Relaxed structures: Sc2Fe2CSn2

Films of Sc2Fe2CSn2 with (010) faces were cut to different thicknesses. Each has the bulk's composition, and bare surfaces. Indices refer to the conventional cell of the ordered crystal (C2/m). The in-plane lattice was held at the bulk's, and all atoms relaxed.

Sc2Fe2CSn2 (C2/m), spin-polarized, relaxed in r2SCAN:
{"group": "C2/m", "cell": {"a": 11.201, "b": 3.371, "c": 7.421, "beta": 120.77}, "sites": [["C", "2a", 0, 0, 0], ["Fe", "4i", 0.1912, 0, 0.0522], ["Sc", "4i", 0.0494, 0.5, 0.2344], ["Sn", "4i", 0.1478, 0, 0.646]]}

Sc2Fe2CSn2 (C2/m), spin-polarized, relaxed in PBEsol:
{"group": "C2/m", "cell": {"a": 10.812, "b": 3.371, "c": 7.153, "beta": 120.32}, "sites": [["C", "2a", 0, 0, 0], ["Fe", "4i", 0.1794, 0, 0.0427], ["Sc", "4i", 0.038, 0.5, 0.2408], ["Sn", "4i", 0.1621, 0, 0.6583]]}

Sc2Fe2CSn2 (C2/m), spin-polarized, relaxed in r2SCAN+rVV10:
{"group": "C2/m", "cell": {"a": 11.151, "b": 3.362, "c": 7.376, "beta": 120.63}, "sites": [["C", "2a", 0, 0, 0], ["Fe", "4i", 0.1913, 0, 0.0525], ["Sc", "4i", 0.0493, 0.5, 0.2355], ["Sn", "4i", 0.1482, 0, 0.6457]]}

The (010) surface of Sc2Fe2CSn2 (C2/m), 5.1 Å film, spin-polarized, relaxed in r2SCAN:
21
Lattice="9.7722 0.0187 0 -1.3016 7.3057 0 0 0 16.3706" pbc="T T F"
Sn 3.338 0.159 6.383
Sn 5.132 7.166 6.383
Sc 8.938 1.425 6.71
C 4.235 3.662 6.682
Sc -0.467 5.899 6.71
Fe 2.796 2.648 6.912
Fe 5.674 4.677 6.912
C 0 0 8.185
Fe 1.61 0.938 8.185
Sc 5.121 2.144 8.185
Sn 0.785 3.652 8.185
Sn 7.685 3.672 8.185
Sc 3.35 5.18 8.185
Fe 6.861 6.386 8.185
Fe 2.796 2.648 9.458
Fe 5.674 4.677 9.458
Sc 8.938 1.425 9.661
C 4.235 3.662 9.689
Sc -0.467 5.899 9.661
Sn 3.338 0.159 9.988
Sn 5.132 7.166 9.988

The (010) surface of Sc2Fe2CSn2 (C2/m), 5.1 Å film, spin-polarized, relaxed in PBEsol:
21
Lattice="9.4861 -0.0006 0 -1.2774 7.038 0 0 0 16.3706" pbc="T T F"
Sn 3.207 0.157 6.245
Sn 5.002 6.881 6.245
C 4.104 3.519 6.616
Sc 8.777 1.395 6.658
Sc -0.568 5.642 6.658
Fe 2.686 2.569 6.913
Fe 5.523 4.469 6.913
C 0 0 8.185
Fe 1.61 0.849 8.185
Sc 4.873 1.976 8.185
Sn 7.42 3.435 8.185
Sn 0.788 3.603 8.185
Sc 3.336 5.062 8.185
Fe 6.599 6.189 8.185
Fe 2.686 2.569 9.458
Fe 5.523 4.469 9.458
Sc 8.777 1.395 9.712
Sc -0.568 5.642 9.712
C 4.104 3.519 9.754
Sn 3.207 0.157 10.126
Sn 5.002 6.881 10.126

The (010) surface of Sc2Fe2CSn2 (C2/m), 5.1 Å film, spin-polarized, relaxed in r2SCAN+rVV10:
21
Lattice="9.7434 0.0194 0 -1.2972 7.2622 0 0 0 16.3706" pbc="T T F"
Sn 3.338 0.134 6.366
Sn 5.108 7.147 6.366
Sc 8.933 1.404 6.694
Fe 2.736 2.637 6.738
C 4.223 3.641 6.698
Fe 5.71 4.645 6.738
Sc -0.487 5.877 6.694
C 0 0 8.185
Fe 1.655 1.006 8.185
Sc 5.044 2.132 8.185
Sn 0.802 3.641 8.185
Sn 7.644 3.64 8.185
Sc 3.403 5.15 8.185
Fe 6.791 6.276 8.185
Fe 2.736 2.637 9.632
Fe 5.71 4.645 9.632
Sc 8.933 1.404 9.676
C 4.223 3.641 9.673
Sc -0.487 5.877 9.676
Sn 3.338 0.134 10.004
Sn 5.108 7.147 10.004

The (010) surface of Sc2Fe2CSn2 (C2/m), 6.7 Å film, spin-polarized, relaxed in r2SCAN:
28
Lattice="9.7722 0.0187 0 -1.3016 7.3057 0 0 0 18.0559" pbc="T T F"
Sn 3.351 0.115 6.315
Sn 5.119 7.21 6.315
Fe 2.757 2.605 6.644
C 4.235 3.662 6.603
Fe 5.713 4.72 6.644
Sc 8.944 1.415 6.812
Sc -0.474 5.91 6.812
Sc 4.987 2.192 8.073
Sn 0.831 3.632 8.076
Sn 7.639 3.692 8.076
Sc 3.483 5.132 8.073
C 0 0 8.225
Fe 1.683 0.999 8.231
Fe 6.788 6.326 8.231
Fe 2.553 2.664 9.825
C 4.235 3.662 9.831
Fe 5.918 4.661 9.825
Sn 3.404 0.03 9.979
Sc 9.02 1.489 9.983
Sc -0.549 5.836 9.983
Sn 5.066 7.295 9.979
Sc 5.063 2.266 11.244
Sc 3.407 5.058 11.244
Fe 1.478 1.058 11.412
Fe 6.992 6.267 11.412
C 0 0 11.453
Sn 0.884 3.547 11.741
Sn 7.586 3.777 11.741

The (010) surface of Sc2Fe2CSn2 (C2/m), 6.7 Å film, spin-polarized, relaxed in PBEsol:
28
Lattice="9.4861 -0.0006 0 -1.2774 7.038 0 0 0 18.0559" pbc="T T F"
Sn 3.132 0.122 6.339
Sn 5.076 6.916 6.339
C 4.104 3.519 6.449
Fe 2.636 2.59 6.697
Fe 5.573 4.447 6.697
Sc 8.79 1.437 6.786
Sc -0.582 5.601 6.786
Sc 4.756 2.034 8.025
Sc 3.452 5.003 8.025
Fe 1.506 0.95 8.246
Sn 7.342 3.475 8.221
Sn 0.867 3.562 8.221
Fe 6.703 6.088 8.246
C 0 0 8.306
C 4.104 3.519 9.75
Sn 6.248 0.043 9.835
Fe 2.599 2.569 9.81
Fe 5.61 4.468 9.81
Sn 1.96 6.994 9.835
Sc 8.834 1.484 10.031
Sc -0.626 5.554 10.031
Sc 4.8 2.081 11.27
Sc 3.409 4.956 11.27
Fe 1.469 0.928 11.359
Fe 6.74 6.109 11.359
C 0 0 11.607
Sn 0.972 3.397 11.717
Sn 7.237 3.64 11.717

The (010) surface of Sc2Fe2CSn2 (C2/m), 6.7 Å film, spin-polarized, relaxed in r2SCAN+rVV10:
28
Lattice="9.7434 0.0194 0 -1.2972 7.2622 0 0 0 18.0559" pbc="T T F"
Sn 3.344 0.107 6.318
Sn 5.102 7.174 6.318
Fe 2.742 2.593 6.646
C 4.223 3.641 6.603
Fe 5.704 4.689 6.646
Sc 8.925 1.414 6.8
Sc -0.479 5.868 6.8
Sc 4.97 2.172 8.081
Sn 0.83 3.618 8.086
Sn 7.616 3.663 8.086
Sc 3.476 5.109 8.081
C 0 0 8.224
Fe 1.681 0.99 8.229
Fe 6.765 6.291 8.229
Fe 2.542 2.651 9.827
C 4.223 3.641 9.832
Fe 5.904 4.631 9.827
Sn 3.393 0.022 9.97
Sc 8.997 1.488 9.975
Sc -0.55 5.794 9.975
Sn 5.054 7.259 9.97
Sc 5.041 2.246 11.256
Sc 3.405 5.035 11.256
Fe 1.481 1.048 11.41
Fe 6.965 6.234 11.41
C 0 0 11.453
Sn 0.879 3.533 11.738
Sn 7.567 3.748 11.738

The (010) surface of Sc2Fe2CSn2 (C2/m), 8.4 Å film, spin-polarized, relaxed in r2SCAN:
35
Lattice="9.7722 0.0187 0 -1.3016 7.3057 0 0 0 19.7412" pbc="T T F"
Sn 3.394 0.12 6.343
Sn 5.076 7.205 6.343
C 4.235 3.662 6.622
Sc 8.95 1.387 6.731
Fe 2.766 2.613 6.653
Fe 5.704 4.712 6.653
Sc -0.479 5.937 6.731
Sn 0.81 3.65 8.009
Sn 7.66 3.674 8.009
C 0 0 8.182
Fe 1.68 1.042 8.222
Sc 4.962 2.246 8.191
Sc 3.509 5.079 8.191
Fe 6.79 6.283 8.222
Sn 6.374 0.033 9.871
Sc 9.079 1.449 9.871
Fe 2.512 2.72 9.871
C 4.235 3.662 9.871
Fe 5.958 4.604 9.871
Sc -0.608 5.875 9.871
Sn 2.096 7.291 9.871
Fe 1.68 1.042 11.52
Fe 6.79 6.283 11.52
C 0 0 11.559
Sc 4.962 2.246 11.551
Sc 3.509 5.079 11.551
Sn 0.81 3.65 11.733
Sn 7.66 3.674 11.733
Sc 8.95 1.387 13.01
Sc -0.479 5.937 13.01
Fe 2.766 2.613 13.088
C 4.235 3.662 13.12
Fe 5.704 4.712 13.088
Sn 3.394 0.12 13.398
Sn 5.076 7.205 13.398

The (010) surface of Sc2Fe2CSn2 (C2/m), 8.4 Å film, spin-polarized, relaxed in PBEsol:
35
Lattice="9.4861 -0.0006 0 -1.2774 7.038 0 0 0 19.7412" pbc="T T F"
Sn 3.231 0.106 6.319
Sn 4.978 6.932 6.319
C 4.104 3.519 6.54
Sc 8.742 1.436 6.722
Fe 2.642 2.567 6.703
Fe 5.566 4.471 6.703
Sc -0.534 5.601 6.722
Sc 4.766 2.059 8.145
Sc 3.443 4.979 8.145
C 0 0 8.185
Fe 1.566 0.943 8.174
Sn 0.864 3.55 8.184
Sn 7.345 3.487 8.184
Fe 6.643 6.095 8.174
Sn 6.261 0.013 9.871
Sc 8.863 1.411 9.871
Fe 2.592 2.58 9.871
C 4.104 3.519 9.871
Fe 5.617 4.457 9.871
Sc -0.654 5.626 9.871
Sn 1.947 7.025 9.871
C 0 0 11.556
Fe 1.566 0.943 11.567
Sc 4.766 2.059 11.596
Sn 0.864 3.55 11.557
Sn 7.345 3.487 11.557
Sc 3.443 4.979 11.596
Fe 6.643 6.095 11.567
Sc 8.742 1.436 13.019
Fe 2.642 2.567 13.038
Fe 5.566 4.471 13.038
Sc -0.534 5.601 13.019
C 4.104 3.519 13.201
Sn 3.231 0.106 13.422
Sn 4.978 6.932 13.422

The (010) surface of Sc2Fe2CSn2 (C2/m), 8.4 Å film, spin-polarized, relaxed in r2SCAN+rVV10:
35
Lattice="9.7434 0.0194 0 -1.2972 7.2622 0 0 0 19.7412" pbc="T T F"
Sn 3.383 0.11 6.357
Sn 5.063 7.172 6.357
C 4.223 3.641 6.62
Sc 8.94 1.381 6.716
Fe 2.749 2.602 6.661
Fe 5.697 4.68 6.661
Sc -0.494 5.9 6.716
Sn 0.808 3.639 8.024
Sn 7.638 3.643 8.024
C 0 0 8.187
Fe 1.677 1.033 8.229
Sc 4.949 2.224 8.192
Sc 3.497 5.058 8.192
Fe 6.769 6.249 8.229
Sn 6.353 0.036 9.871
Sc 9.048 1.447 9.871
Fe 2.505 2.705 9.871
C 4.223 3.641 9.871
Fe 5.941 4.576 9.871
Sc -0.601 5.835 9.871
Sn 2.093 7.246 9.871
Fe 1.677 1.033 11.512
Sc 4.949 2.224 11.549
Sc 3.497 5.058 11.549
Fe 6.769 6.249 11.512
C 0 0 11.554
Sn 0.808 3.639 11.717
Sn 7.638 3.643 11.717
Sc 8.94 1.381 13.025
Sc -0.494 5.9 13.025
Fe 2.749 2.602 13.08
C 4.223 3.641 13.121
Fe 5.697 4.68 13.08
Sn 3.383 0.11 13.384
Sn 5.063 7.172 13.384
